Relaxed structures: ZrTiC2

The crystal structure of ZrTiC2 was changed from C2/m to P4/mmm or R-3m. The composition was held, and the atoms and the lattice relaxed within each structure's symmetry.

ZrTiC2 (C2/m), relaxed in r2SCAN+rVV10 (VASP):
{"group": "C2/m", "cell": {"a": 10.621, "b": 3.208, "c": 5.547, "beta": 99.91}, "sites": [["C", "2a", 0, 0, 0], ["C", "2d", 0, 0.5, 0.5], ["C", "4i", 0.2467, 0.5, 0.2659], ["Ti", "4i", 0.1252, 0, 0.3779], ["Zr", "4i", 0.1253, 0.5, 0.8714]]}

ZrTiC2 (C2/m), relaxed in LDA (CP2K):
{"group": "C2/m", "cell": {"a": 10.453, "b": 3.158, "c": 5.456, "beta": 99.89}, "sites": [["C", "2a", 0, 0, 0], ["C", "2d", 0, 0.5, 0.5], ["C", "4i", 0.2463, 0.5, 0.2667], ["Ti", "4i", 0.1247, 0, 0.3775], ["Zr", "4i", 0.1257, 0.5, 0.8716]]}

ZrTiC2 (P4/mmm), relaxed in r2SCAN+rVV10 (VASP):
{"group": "P4/mmm", "cell": {"a": 3.214, "c": 4.525}, "sites": [["C", "1a", 0, 0, 0], ["C", "1d", 0.5, 0.5, 0.5], ["Ti", "1b", 0, 0, 0.5], ["Zr", "1c", 0.5, 0.5, 0]]}

ZrTiC2 (R-3m), relaxed in r2SCAN+rVV10 (VASP):
{"group": "R-3m", "cell": {"a": 3.206, "c": 15.622}, "sites": [["C", "6c", 0, 0, 0.2448], ["Ti", "3b", 0, 0, 0.5], ["Zr", "3a", 0, 0, 0]]}

ZrTiC2 (R-3m), relaxed in LDA (CP2K):
{"group": "R-3m", "cell": {"a": 3.155, "c": 15.376}, "sites": [["C", "6c", 0, 0, 0.2443], ["Ti", "3b", 0, 0, 0.5], ["Zr", "3a", 0, 0, 0]]}
